Relaxed structures: W4B3

The outermost plane of W on both faces of a (010) film of W4B3 was replaced by Cr or Mo. The film has 35 atoms in its cell. They relaxed, at the in-plane lattice that an earlier step gave it.

A (010) film of W4B3, about 8 Å thick, relaxed in PBEsol:
35
Lattice="4.6746 -0.0035 0 -2.1421 11.1086 0 0 0 19.1467" pbc="T T F"
B -1.07 5.55 6.332
B 2.159 2.997 6.536
B 0.376 8.1 6.536
W 1.37 0.901 6.651
W 0.002 3.729 6.682
W 2.533 7.368 6.682
W 1.165 10.196 6.651
W 3.475 1.789 7.99
W 2.346 4.739 8.006
W 0.189 6.358 8.006
W -0.94 9.308 7.99
B -2.141 11.104 7.976
B 1.336 2.634 8.088
B 1.199 8.463 8.088
W 1.199 0.868 9.573
B 2.283 2.968 9.573
W 0.051 3.757 9.573
B -1.07 5.55 9.573
W 2.484 7.34 9.573
B 0.252 8.129 9.573
W 1.336 10.229 9.573
B 1.336 2.634 11.058
W 2.346 4.739 11.14
W 0.189 6.358 11.14
B 1.199 8.463 11.058
W 3.475 1.789 11.157
W -0.94 9.308 11.157
B -2.141 11.104 11.171
W 1.37 0.901 12.496
W 0.002 3.729 12.464
W 2.533 7.368 12.464
W 1.165 10.196 12.496
B 2.159 2.997 12.61
B 0.376 8.1 12.61
B -1.07 5.55 12.815

A (010) film of W4B3, about 8 Å thick, relaxed in r2SCAN:
35
Lattice="4.6746 -0.0035 0 -2.1421 11.1086 0 0 0 19.1467" pbc="T T F"
B -1.07 5.55 6.301
B 2.132 2.995 6.517
B 0.403 8.102 6.517
W 1.369 0.893 6.63
W 1.166 10.204 6.63
W -0.008 3.735 6.663
W 2.543 7.362 6.663
W 3.462 1.795 7.977
W 2.345 4.736 7.994
W 0.19 6.361 7.994
W -0.927 9.302 7.977
B -2.141 11.104 7.964
B 1.322 2.632 8.081
B 1.213 8.465 8.081
W 1.188 0.864 9.573
B 2.271 2.969 9.573
W 0.044 3.754 9.573
B -1.07 5.55 9.573
W 2.492 7.343 9.573
B 0.264 8.128 9.573
W 1.347 10.232 9.573
B 1.322 2.632 11.065
B 1.213 8.465 11.065
W 3.462 1.795 11.17
W 2.345 4.736 11.153
W 0.19 6.361 11.153
W -0.927 9.302 11.17
B -2.141 11.104 11.182
W 1.369 0.893 12.517
W -0.008 3.735 12.483
W 2.543 7.362 12.483
W 1.166 10.204 12.517
B 2.132 2.995 12.63
B 0.403 8.102 12.63
B -1.07 5.55 12.846

A (010) film of W4B3, about 8 Å thick, with Cr for the outermost W, spin-polarized, relaxed in PBEsol:
35
Lattice="4.6746 -0.0035 0 -2.1421 11.1086 0 0 0 19.4834" pbc="T T F"
B -1.07 5.55 6.622
B 2.113 2.936 6.765
B 0.422 8.161 6.765
Cr 1.352 0.962 6.929
Cr 0.031 3.783 6.936
Cr 2.504 7.314 6.936
Cr 1.183 10.135 6.929
B -2.141 11.104 8.069
W 3.48 1.801 8.183
B 1.26 2.601 8.25
W 2.341 4.713 8.168
W 0.195 6.384 8.168
B 1.275 8.496 8.25
W -0.945 9.296 8.183
W 1.213 0.829 9.742
B 2.236 2.954 9.742
W 0.025 3.748 9.742
B -1.07 5.55 9.742
W 2.511 7.349 9.742
B 0.299 8.142 9.742
W 1.322 10.268 9.742
B 1.26 2.601 11.233
B 1.275 8.496 11.233
W 3.48 1.801 11.301
W 2.341 4.713 11.316
W 0.195 6.384 11.316
W -0.945 9.296 11.301
B -2.141 11.104 11.414
Cr 0.031 3.783 12.547
Cr 2.504 7.314 12.547
Cr 1.352 0.962 12.555
Cr 1.183 10.135 12.555
B 2.113 2.936 12.718
B 0.422 8.161 12.718
B -1.07 5.55 12.861

A (010) film of W4B3, about 8 Å thick, with Cr for the outermost W, spin-polarized, relaxed in r2SCAN (doubtful):
35
Lattice="4.6746 -0.0035 0 -2.1421 11.1086 0 0 0 19.4834" pbc="T T F"
B -1.07 5.55 6.611
Cr 1.286 0.997 6.733
Cr 1.249 10.1 6.733
B 2.223 2.939 6.754
Cr 0.048 3.768 6.791
Cr 2.487 7.328 6.791
B 0.312 8.158 6.754
B -2.141 11.104 8.065
W 3.541 1.821 8.218
B 1.294 2.586 8.221
W 2.353 4.721 8.158
W 0.182 6.376 8.158
B 1.241 8.511 8.221
W -1.006 9.276 8.218
W 1.241 0.808 9.742
B 2.237 2.957 9.742
W 0.044 3.728 9.742
B -1.07 5.55 9.742
W 2.491 7.368 9.742
B 0.298 8.14 9.742
W 1.294 10.289 9.742
W 3.541 1.821 11.265
B 1.294 2.586 11.262
W 2.353 4.721 11.326
W 0.182 6.376 11.326
B 1.241 8.511 11.262
W -1.006 9.276 11.265
B -2.141 11.104 11.418
Cr 1.286 0.997 12.75
B 2.223 2.939 12.729
Cr 0.048 3.768 12.692
Cr 2.487 7.328 12.692
B 0.312 8.158 12.729
Cr 1.249 10.1 12.75
B -1.07 5.55 12.872

A (010) film of W4B3, about 8 Å thick, with Mo for the outermost W, relaxed in PBEsol:
35
Lattice="4.6746 -0.0035 0 -2.1421 11.1086 0 0 0 19.4834" pbc="T T F"
B -1.07 5.55 6.553
B 2.188 2.995 6.725
B 0.347 8.102 6.725
Mo 1.387 0.904 6.83
Mo -0.003 3.725 6.816
Mo 2.538 7.372 6.816
Mo 1.148 10.193 6.83
B -2.141 11.104 8.13
W 3.503 1.808 8.165
B 1.329 2.631 8.243
W 2.338 4.736 8.197
W 0.197 6.36 8.197
B 1.206 8.466 8.243
W -0.968 9.289 8.165
W 1.22 0.859 9.742
B 2.276 2.957 9.742
W 0.05 3.753 9.742
B -1.07 5.55 9.742
W 2.485 7.344 9.742
B 0.259 8.14 9.742
W 1.315 10.237 9.742
B 1.329 2.631 11.24
B 1.206 8.466 11.24
W 3.503 1.808 11.318
W 2.338 4.736 11.286
W 0.197 6.36 11.286
W -0.968 9.289 11.318
B -2.141 11.104 11.353
Mo 1.387 0.904 12.653
Mo -0.003 3.725 12.668
Mo 2.538 7.372 12.668
Mo 1.148 10.193 12.653
B 2.188 2.995 12.759
B 0.347 8.102 12.759
B -1.07 5.55 12.93

A (010) film of W4B3, about 8 Å thick, with Mo for the outermost W, relaxed in r2SCAN:
35
Lattice="4.6746 -0.0035 0 -2.1421 11.1086 0 0 0 19.4834" pbc="T T F"
B -1.07 5.55 6.526
B 2.171 2.995 6.706
B 0.364 8.102 6.706
Mo 1.389 0.903 6.807
Mo -0.011 3.73 6.789
Mo 2.546 7.367 6.789
Mo 1.146 10.193 6.807
B -2.141 11.104 8.116
W 3.495 1.813 8.154
B 1.321 2.631 8.235
W 2.337 4.735 8.188
W 0.198 6.362 8.188
B 1.214 8.466 8.235
W -0.96 9.284 8.154
W 1.214 0.856 9.742
B 2.267 2.957 9.742
W 0.044 3.749 9.742
B -1.07 5.55 9.742
W 2.491 7.348 9.742
B 0.268 8.14 9.742
W 1.321 10.241 9.742
B 1.321 2.631 11.248
B 1.214 8.466 11.248
W 3.495 1.813 11.33
W 2.337 4.735 11.296
W 0.198 6.362 11.296
W -0.96 9.284 11.33
B -2.141 11.104 11.367
Mo 1.389 0.903 12.677
Mo -0.011 3.73 12.694
Mo 2.546 7.367 12.694
Mo 1.146 10.193 12.677
B 2.171 2.995 12.777
B 0.364 8.102 12.777
B -1.07 5.55 12.958
